Relaxed structures: Ta2GaC

A uniaxial stress strained Ta2GaC along [1-100]. Positive strain is tensile. The atoms and the rest of the lattice relaxed, so that the only stress is the imposed one.

Ta2GaC (P63/mmc), +0.75% uniaxial strain along [1-100], relaxed in r2SCAN (VASP):
{"group": "Cmcm", "cell": {"a": 3.106, "b": 5.423, "c": 13.531}, "sites": [["C", "4a", 0, 0, 0], ["Ga", "4c", 0, 0.3347, 0.25], ["Ta", "8f", 0, 0.333, 0.5909]]}

Ta2GaC (P63/mmc), +0.75% uniaxial strain along [1-100], relaxed in PBEsol (GPAW):
{"group": "Cmcm", "cell": {"a": 3.093, "b": 5.401, "c": 13.491}, "sites": [["C", "4a", 0, 0, 0], ["Ga", "4c", 0, 0.3348, 0.25], ["Ta", "8f", 0, 0.3329, 0.5905]]}

Ta2GaC (P63/mmc), +1.5% uniaxial strain along [1-100], relaxed in r2SCAN (VASP):
{"group": "Cmcm", "cell": {"a": 3.105, "b": 5.463, "c": 13.481}, "sites": [["C", "4a", 0, 0, 0], ["Ga", "4c", 0, 0.3364, 0.25], ["Ta", "8f", 0, 0.3326, 0.5908]]}

Ta2GaC (P63/mmc), +1.5% uniaxial strain along [1-100], relaxed in PBEsol (GPAW):
{"group": "Cmcm", "cell": {"a": 3.092, "b": 5.441, "c": 13.442}, "sites": [["C", "4a", 0, 0, 0], ["Ga", "4c", 0, 0.3363, 0.25], ["Ta", "8f", 0, 0.3325, 0.5904]]}

Ta2GaC (P63/mmc), +2.25% uniaxial strain along [1-100], relaxed in r2SCAN (VASP):
{"group": "Cmcm", "cell": {"a": 3.104, "b": 5.504, "c": 13.429}, "sites": [["C", "4a", 0, 0, 0], ["Ga", "4c", 0, 0.3372, 0.25], ["Ta", "8f", 0, 0.3323, 0.5907]]}

Ta2GaC (P63/mmc), +2.25% uniaxial strain along [1-100], relaxed in PBEsol (GPAW):
{"group": "Cmcm", "cell": {"a": 3.09, "b": 5.482, "c": 13.394}, "sites": [["C", "4a", 0, 0, 0], ["Ga", "4c", 0, 0.3376, 0.25], ["Ta", "8f", 0, 0.3321, 0.5903]]}

Ta2GaC (P63/mmc), +2.25% uniaxial strain along [1-100], other dimensions held, relaxed in r2SCAN (VASP):
{"group": "Cmcm", "cell": {"a": 3.108, "b": 5.504, "c": 13.579}, "sites": [["C", "4a", 0, 0, 0], ["Ga", "4c", 0, 0.3368, 0.25], ["Ta", "8f", 0, 0.3324, 0.5903]]}

Ta2GaC (P63/mmc), +2.25% uniaxial strain along [1-100], other dimensions held, relaxed in PBEsol (GPAW):
{"group": "Cmcm", "cell": {"a": 3.095, "b": 5.482, "c": 13.537}, "sites": [["C", "4a", 0, 0, 0], ["Ga", "4c", 0, 0.3371, 0.25], ["Ta", "8f", 0, 0.3322, 0.5899]]}
